Orthorhombic Cu4CaCdSi2Te8 from first principles

This crystal was built from Cu2ZnSiTe4 (I-42m) by replacing Zn by Ca, then replacing 50% of the Ca by Cd in an ordered pattern.

Method
Structure relaxed by HSE06 in the program VASP. Relaxed separately: r2SCAN (VASP) and the machine-learned potential PET-OMat-S.

Computing times, on virtual CPUs of a shared Intel Xeon server
Method | k-points | One run
HSE06 (VASP) | 2×2×2 | 7.7 min on 12 CPUs
r2SCAN (VASP) | 4×4×3 | 4.3 min on 12 CPUs
MN15 (VASP) | 2×2×2 | 3.1 min on 16 CPUs
PET-OMat-S | n/a | under 1 s on 1 CPU
One run is the wall time to compute the 16-atom cell from scratch, at fixed geometry with those k-points, plus any analysis of its bands, orbitals and charges, which differs between methods. Semilocal runs correct the energies, forces and stresses of HSE06 (VASP) for a coarse k-mesh, and a single run's time leaves them out.

Spin-orbit coupling is left out of the properties listed below, though the crystal holds Te. The HSE06 k-mesh is coarse, which can put its gap about 0.05 eV off.

Structure
{"space_group": "Amm2 (No. 38)", "abc_angstrom": [8.986, 8.939, 11.603], "angles": [90, 90, 90], "sites": [["Si", "2a", 0, 0, 0.5046], ["Si", "2b", 0.5, 0, 0.9949], ["Cu", "8f", 0.247, 0.2447, 0.2502], ["Cd", "2a", 0, 0, 0.9962], ["Ca", "2b", 0.5, 0, 0.5065], ["Te", "4d", 0, 0.2233, 0.3682], ["Te", "4e", 0.5, 0.2804, 0.359], ["Te", "4c", 0.2737, 0, 0.129], ["Te", "4c", 0.2143, 0, 0.6423]]}

Properties
Method | Band gap (eV) | Formation energy (eV/atom) | Volume per atom (Å³) | Bulk modulus (GPa)
HSE06 | 1.22 | −0.417 | 29.12 | n/a
r2SCAN | 0.62 | −0.346 | 28.89 | n/a
PET-OMat-S | n/a | −0.284 | 29.47 | 45

In HSE06 the gap is direct in this ordered cell; the valence edge is mainly Te p and Cu d. MN15 typically makes a semiconductor's gap 1.1 eV too wide. The hybrid MN15 in the program VASP disagrees on the band gap, giving 2.52 eV. PBEsol in the program GPAW disagrees on the band gap, giving 0.30 eV.

Stability
At 0 K, PET-OMat-S finds no imaginary vibration in a supercell of 64 atoms. Its HSE06 energy of mixing from Cu2CaSiTe4 and Cu2CdSiTe4 in the I-42m structure is +10 meV/atom.